Relaxed structures: MgSiO3

In MgSiO3, one Mg atom in 8 was replaced by Fe, Zn or Pb. All runs used one cell of 40 atoms, in which the atoms and the lattice relaxed.

Fe substituting for Mg in MgSiO3 (R-3), 1 in 8, spin-polarized, relaxed in r2SCAN:
{"group": "R3", "cell": {"a": 9.47, "c": 13.62}, "sites": [["Fe", "3a", 0, 0, 0.1381], ["Mg", "3a", 0, 0, 0.8595], ["Mg", "9b", 0, 0.5, 0.1401], ["Mg", "9b", 0.0018, 0.501, 0.8595], ["O", "9b", 0.0051, 0.1928, 0.0727], ["O", "9b", 0.0053, 0.6907, 0.0737], ["O", "9b", 0.0178, 0.1606, 0.7397], ["O", "9b", 0.0232, 0.851, 0.593], ["O", "9b", 0.0233, 0.3513, 0.5927], ["O", "9b", 0.1487, 0.6722, 0.5934], ["O", "9b", 0.1614, 0.1443, 0.262], ["O", "9b", 0.1723, 0.0238, 0.4076], ["Si", "3a", 0, 0, 0.3433], ["Si", "3a", 0, 0, 0.6577], ["Si", "9b", 0.0011, 0.5011, 0.3414], ["Si", "9b", 0.1666, 0.3336, 0.9914]]}

Fe substituting for Mg in MgSiO3 (R-3), 1 in 8, spin-polarized, relaxed in PBEsol:
{"group": "R3", "cell": {"a": 9.496, "c": 13.642}, "sites": [["Fe", "3a", 0, 0, 0.1377], ["Mg", "3a", 0, 0, 0.8601], ["Mg", "9b", 0.0001, 0.5001, 0.1396], ["Mg", "9b", 0.0026, 0.5014, 0.8599], ["O", "9b", 0.005, 0.1918, 0.073], ["O", "9b", 0.0057, 0.691, 0.0737], ["O", "9b", 0.0182, 0.1606, 0.74], ["O", "9b", 0.0233, 0.8509, 0.5928], ["O", "9b", 0.0239, 0.3515, 0.5928], ["O", "9b", 0.1483, 0.6723, 0.593], ["O", "9b", 0.1611, 0.1435, 0.2616], ["O", "9b", 0.1728, 0.0242, 0.4078], ["Si", "3a", 0, 0, 0.343], ["Si", "3a", 0, 0, 0.6578], ["Si", "9b", 0.0011, 0.5013, 0.3413], ["Si", "9b", 0.1665, 0.3334, 0.9915]]}

Fe substituting for Mg in MgSiO3 (R-3), 1 in 8, spin-polarized, relaxed in r2SCAN+rVV10:
{"group": "R3", "cell": {"a": 9.455, "c": 13.578}, "sites": [["Fe", "3a", 0, 0, 0.1382], ["Mg", "3a", 0, 0, 0.8593], ["Mg", "9b", 0, 0.5, 0.1403], ["Mg", "9b", 0.0017, 0.501, 0.8593], ["O", "9b", 0.0051, 0.1927, 0.0729], ["O", "9b", 0.0053, 0.6907, 0.0739], ["O", "9b", 0.0177, 0.1606, 0.7399], ["O", "9b", 0.0231, 0.8508, 0.5929], ["O", "9b", 0.0232, 0.3511, 0.5925], ["O", "9b", 0.1489, 0.6722, 0.5932], ["O", "9b", 0.1614, 0.1444, 0.2618], ["O", "9b", 0.1723, 0.0236, 0.4078], ["Si", "3a", 0, 0, 0.3434], ["Si", "3a", 0, 0, 0.6575], ["Si", "9b", 0.0012, 0.5011, 0.3416], ["Si", "9b", 0.1666, 0.3336, 0.9912]]}

Zn substituting for Mg in MgSiO3 (R-3), 1 in 8, relaxed in r2SCAN:
{"group": "R3", "cell": {"a": 9.465, "c": 13.592}, "sites": [["Mg", "3a", 0, 0, 0.8595], ["Mg", "9b", 0.0006, 0.5003, 0.1403], ["Mg", "9b", 0.0027, 0.5013, 0.8597], ["O", "9b", 0.0049, 0.1922, 0.0739], ["O", "9b", 0.0054, 0.6906, 0.0739], ["O", "9b", 0.0179, 0.1607, 0.74], ["O", "9b", 0.0229, 0.8507, 0.5932], ["O", "9b", 0.0238, 0.3513, 0.5934], ["O", "9b", 0.149, 0.6721, 0.5938], ["O", "9b", 0.1615, 0.1437, 0.2612], ["O", "9b", 0.1724, 0.0238, 0.4072], ["Si", "3a", 0, 0, 0.3415], ["Si", "3a", 0, 0, 0.6577], ["Si", "9b", 0.0012, 0.5013, 0.3418], ["Si", "9b", 0.167, 0.3341, 0.9914], ["Zn", "3a", 0, 0, 0.1322]]}

Zn substituting for Mg in MgSiO3 (R-3), 1 in 8, relaxed in PBEsol:
{"group": "R3", "cell": {"a": 9.494, "c": 13.618}, "sites": [["Mg", "3a", 0, 0, 0.86], ["Mg", "9b", 0.0007, 0.5003, 0.1398], ["Mg", "9b", 0.0031, 0.5014, 0.8602], ["O", "9b", 0.005, 0.1922, 0.0742], ["O", "9b", 0.0057, 0.6909, 0.074], ["O", "9b", 0.0182, 0.1606, 0.7403], ["O", "9b", 0.0231, 0.8507, 0.5929], ["O", "9b", 0.0243, 0.3516, 0.5933], ["O", "9b", 0.1487, 0.6723, 0.5936], ["O", "9b", 0.1614, 0.1432, 0.2609], ["O", "9b", 0.1727, 0.0243, 0.4074], ["Si", "3a", 0, 0, 0.3412], ["Si", "3a", 0, 0, 0.6578], ["Si", "9b", 0.0012, 0.5015, 0.3417], ["Si", "9b", 0.167, 0.8329, 0.9915], ["Zn", "3a", 0, 0, 0.1313]]}

Zn substituting for Mg in MgSiO3 (R-3), 1 in 8, relaxed in r2SCAN+rVV10:
{"group": "R3", "cell": {"a": 9.451, "c": 13.549}, "sites": [["Mg", "3a", 0, 0, 0.8593], ["Mg", "9b", 0.0006, 0.5003, 0.1405], ["Mg", "9b", 0.0026, 0.5012, 0.8595], ["O", "9b", 0.0049, 0.1921, 0.0741], ["O", "9b", 0.0054, 0.6905, 0.0741], ["O", "9b", 0.0177, 0.1607, 0.7402], ["O", "9b", 0.0228, 0.8505, 0.593], ["O", "9b", 0.0237, 0.3512, 0.5932], ["O", "9b", 0.1491, 0.6721, 0.5936], ["O", "9b", 0.1615, 0.1438, 0.2609], ["O", "9b", 0.1724, 0.0237, 0.4074], ["Si", "3a", 0, 0, 0.3416], ["Si", "3a", 0, 0, 0.6576], ["Si", "9b", 0.0012, 0.5013, 0.342], ["Si", "9b", 0.167, 0.3341, 0.9912], ["Zn", "3a", 0, 0, 0.1324]]}

Pb substituting for Mg in MgSiO3 (R-3), 1 in 8, relaxed in r2SCAN:
{"group": "R3", "cell": {"a": 9.58, "c": 13.938}, "sites": [["Mg", "3a", 0, 0, 0.8598], ["Mg", "9b", 0.165, 0.334, 0.4701], ["Mg", "9b", 0.1671, 0.829, 0.1944], ["O", "9b", 0.0015, 0.6941, 0.0755], ["O", "9b", 0.0052, 0.2184, 0.0688], ["O", "9b", 0.0148, 0.1564, 0.7363], ["O", "9b", 0.0212, 0.3514, 0.5881], ["O", "9b", 0.0259, 0.8532, 0.5933], ["O", "9b", 0.1506, 0.6724, 0.597], ["O", "9b", 0.1633, 0.1526, 0.2711], ["O", "9b", 0.1688, 0.0241, 0.4099], ["Pb", "3a", 0, 0, 0.1282], ["Si", "3a", 0, 0, 0.3483], ["Si", "3a", 0, 0, 0.6585], ["Si", "9b", 0.0058, 0.5013, 0.3384], ["Si", "9b", 0.1675, 0.3372, 0.9921]]}

Pb substituting for Mg in MgSiO3 (R-3), 1 in 8, relaxed in PBEsol:
{"group": "R3", "cell": {"a": 9.608, "c": 13.95}, "sites": [["Mg", "3a", 0, 0, 0.8602], ["Mg", "9b", 0.165, 0.3338, 0.4694], ["Mg", "9b", 0.1675, 0.8296, 0.1948], ["O", "9b", 0.0019, 0.6944, 0.0755], ["O", "9b", 0.0053, 0.2191, 0.07], ["O", "9b", 0.0152, 0.1563, 0.7365], ["O", "9b", 0.0223, 0.352, 0.5884], ["O", "9b", 0.0262, 0.8533, 0.5928], ["O", "9b", 0.1506, 0.6725, 0.597], ["O", "9b", 0.1629, 0.1523, 0.2704], ["O", "9b", 0.169, 0.0247, 0.4098], ["Pb", "3a", 0, 0, 0.1277], ["Si", "3a", 0, 0, 0.3475], ["Si", "3a", 0, 0, 0.6583], ["Si", "9b", 0.0055, 0.5011, 0.3384], ["Si", "9b", 0.1677, 0.3372, 0.9924]]}

Pb substituting for Mg in MgSiO3 (R-3), 1 in 8, relaxed in r2SCAN+rVV10:
{"group": "R3", "cell": {"a": 9.566, "c": 13.881}, "sites": [["Mg", "3a", 0, 0, 0.8594], ["Mg", "9b", 0.165, 0.3339, 0.4704], ["Mg", "9b", 0.1671, 0.8292, 0.194], ["O", "9b", 0.0015, 0.694, 0.0758], ["O", "9b", 0.0052, 0.2191, 0.0694], ["O", "9b", 0.0146, 0.1562, 0.7365], ["O", "9b", 0.0213, 0.3514, 0.588], ["O", "9b", 0.0258, 0.853, 0.593], ["O", "9b", 0.1509, 0.6724, 0.597], ["O", "9b", 0.1632, 0.1527, 0.2706], ["O", "9b", 0.1687, 0.024, 0.41], ["Pb", "3a", 0, 0, 0.1276], ["Si", "3a", 0, 0, 0.3482], ["Si", "3a", 0, 0, 0.6582], ["Si", "9b", 0.0059, 0.5014, 0.3387], ["Si", "9b", 0.1674, 0.3373, 0.9919]]}
